Relaxed structures: Ba2Ti13O22

In Ba2Ti13O22, one O atom in 44 (site 5 of 7) was replaced by C, F or S. All runs used one cell of 74 atoms, in which the atoms and the lattice relaxed.

S substituting for O (site 5 of 7) in Ba2Ti13O22 (Cmce), 1 in 44, relaxed in BEEF-vdW (VASP):
{"group": "C2", "cell": {"a": 11.817, "b": 10.17, "c": 14.294, "beta": 91.14}, "sites": [["Ba", "4c", 0.239, 0.5888, 0.1604], ["Ba", "4c", 0.2426, 0.9205, 0.3369], ["O", "2a", 0, 0.2767, 0], ["O", "2b", 0, 0.2297, 0.5], ["O", "2b", 0, 0.7277, 0.5], ["O", "4c", 0.002, 0.9034, 0.3397], ["O", "4c", 0.0036, 0.4009, 0.6582], ["O", "4c", 0.0045, 0.1052, 0.8408], ["O", "4c", 0.0096, 0.5912, 0.8328], ["O", "4c", 0.1164, 0.0053, 0.0084], ["O", "4c", 0.1184, 0.1719, 0.3327], ["O", "4c", 0.1185, 0.336, 0.1727], ["O", "4c", 0.1196, 0.8427, 0.1716], ["O", "4c", 0.1222, 0.4971, 0.495], ["O", "4c", 0.125, 0.9987, 0.5009], ["O", "4c", 0.1261, 0.6555, 0.3321], ["O", "4c", 0.1273, 0.5002, 0.9967], ["O", "4c", 0.1304, 0.8444, 0.8264], ["O", "4c", 0.1315, 0.156, 0.6707], ["O", "4c", 0.1333, 0.6586, 0.6656], ["O", "4c", 0.136, 0.3391, 0.8281], ["O", "4c", 0.2375, 0.0818, 0.1667], ["O", "4c", 0.2426, 0.2519, 0.0002], ["O", "4c", 0.2474, 0.2469, 0.505], ["O", "4c", 0.2474, 0.4019, 0.3503], ["S", "2a", 0, 0.7525, 0], ["Ti", "4c", 0.0015, 0.5756, 0.5971], ["Ti", "4c", 0.0023, 0.7473, 0.7427], ["Ti", "4c", 0.0045, 0.9282, 0.8944], ["Ti", "4c", 0.0063, 0.0708, 0.5949], ["Ti", "4c", 0.0106, 0.4258, 0.9], ["Ti", "4c", 0.0138, 0.2531, 0.7497], ["Ti", "4c", 0.1173, 0.8254, 0.5763], ["Ti", "4c", 0.1187, 0.3226, 0.428], ["Ti", "4c", 0.1203, 0.1806, 0.0748], ["Ti", "4c", 0.1401, 0.6705, 0.9117], ["Ti", "4c", 0.2487, 0.4225, 0.9152], ["Ti", "4c", 0.2492, 0.0895, 0.5821], ["Ti", "4c", 0.2495, 0.747, 0.7536]]}

S substituting for O (site 5 of 7) in Ba2Ti13O22 (Cmce), 1 in 44, relaxed in r2SCAN+D3(BJ)-ATM (our DFT code):
{"group": "C2", "cell": {"a": 11.675, "b": 10.039, "c": 14.087, "beta": 91.06}, "sites": [["Ba", "4c", 0.2395, 0.5879, 0.1613], ["Ba", "4c", 0.2431, 0.9204, 0.3362], ["O", "2a", 0, 0.2754, 0], ["O", "2b", 0, 0.2312, 0.5], ["O", "2b", 0, 0.7286, 0.5], ["O", "4c", 0.0028, 0.9041, 0.3391], ["O", "4c", 0.003, 0.4019, 0.6586], ["O", "4c", 0.0039, 0.1045, 0.8401], ["O", "4c", 0.0106, 0.5905, 0.832], ["O", "4c", 0.116, 0.0044, 0.0071], ["O", "4c", 0.1188, 0.1725, 0.3327], ["O", "4c", 0.1197, 0.3372, 0.1729], ["O", "4c", 0.1204, 0.8414, 0.1709], ["O", "4c", 0.1219, 0.498, 0.4955], ["O", "4c", 0.1256, 0.0001, 0.5], ["O", "4c", 0.127, 0.6567, 0.3321], ["O", "4c", 0.1273, 0.4989, 0.9966], ["O", "4c", 0.1306, 0.8432, 0.8256], ["O", "4c", 0.1312, 0.1569, 0.6704], ["O", "4c", 0.1337, 0.6599, 0.6657], ["O", "4c", 0.1366, 0.3382, 0.8286], ["O", "4c", 0.2373, 0.0799, 0.1664], ["O", "4c", 0.243, 0.2513, 0.0007], ["O", "4c", 0.2473, 0.4038, 0.3497], ["O", "4c", 0.2478, 0.2482, 0.5046], ["S", "2a", 0, 0.7505, 0], ["Ti", "4c", 0.0013, 0.7474, 0.7422], ["Ti", "4c", 0.0019, 0.5768, 0.5972], ["Ti", "4c", 0.0052, 0.9274, 0.8949], ["Ti", "4c", 0.0055, 0.0712, 0.5943], ["Ti", "4c", 0.0094, 0.4238, 0.9003], ["Ti", "4c", 0.0136, 0.2543, 0.7502], ["Ti", "4c", 0.1172, 0.8268, 0.5762], ["Ti", "4c", 0.1191, 0.3235, 0.4281], ["Ti", "4c", 0.12, 0.1797, 0.0761], ["Ti", "4c", 0.14, 0.6697, 0.9111], ["Ti", "4c", 0.2491, 0.2467, 0.246], ["Ti", "4c", 0.2492, 0.0895, 0.5821], ["Ti", "4c", 0.2496, 0.4204, 0.9158]]}
